Ta6Nb5 (C2/m)

The starting structure is a calculated one from the Alexandria database (agm005537746).

Method
r2SCAN: meta-GGA DFT (our DFT code), gave the structure
HSE06: hybrid DFT (our DFT code), at the r2SCAN geometry
PBEsol: plane-wave DFT (our DFT code), relaxed for itself
PET-OMAD-S: machine-learned potential, relaxed for itself

Computing times, on virtual CPUs of a shared AMD EPYC server
Method | k-points | One run
r2SCAN (our DFT code) | 8×8×5 | 1.8 min on 1 CPU
r2SCAN (VASP) | 8×8×5 | not given
PBEsol (our DFT code) | 8×8×5 | 88 s on 1 CPU
r2SCAN (our DFT code, second run) | 8×8×5 | 78 s on 1 CPU
HSE06 (our DFT code) | 8×8×5 | 93 s on 12 CPUs
PET-OMAD-S | n/a | under 1 s on 1 CPU
One run is the wall time to compute the 11-atom cell from scratch, at fixed geometry with those k-points, plus any analysis of its bands, orbitals and charges, which differs between methods.

HSE06 tends to make a metal's bands too wide and its moments too large, so a GGA is often nearer to measurement. The density of states is a broadened average over interpolated bands, and can be 20% or more from the value at the Fermi level itself.

Structure
data_Ta6Nb5
_symmetry_space_group_name_H-M 'C2/m'
_symmetry_Int_Tables_number 12
_cell_length_a 13.666
_cell_length_b 4.685
_cell_length_c 7.173
_cell_angle_alpha 90
_cell_angle_beta 120.18
_cell_angle_gamma 90
loop_
_atom_site_label
_atom_site_fract_x
_atom_site_fract_y
_atom_site_fract_z
Nb1 0 0 0
Nb2 0.2745 0 0.3664
Nb3 0.638 0 0.187
Ta1 0.0882 0 0.4512
Ta2 0.8177 0 0.0892
Ta3 0.4516 0 0.2696

Properties
Formation energy (eV/atom): r2SCAN gives 0.001, PBEsol gives 0.000, PET-OMAD-S gives 0.002
Volume per atom (Å³): r2SCAN gives 18.05, PBEsol gives 17.61, PET-OMAD-S gives 17.62
Bulk modulus (GPa): PBEsol gives 196, PET-OMAD-S gives 162
Density of states within 0.4 eV of E_F (states/eV per atom): r2SCAN gives 1.30, HSE06 gives 1.11, PBEsol gives 1.34
Shear modulus (GPa): PBEsol gives 55, PET-OMAD-S gives 22
Debye temperature from elasticity (K): PBEsol gives 263, PET-OMAD-S gives 166

It has no band gap in r2SCAN, and the states at the Fermi level are mainly Ta d and Nb d. It has none in HSE06 either.

Stability
At 0 K, PBEsol finds no imaginary vibration at the zone centre.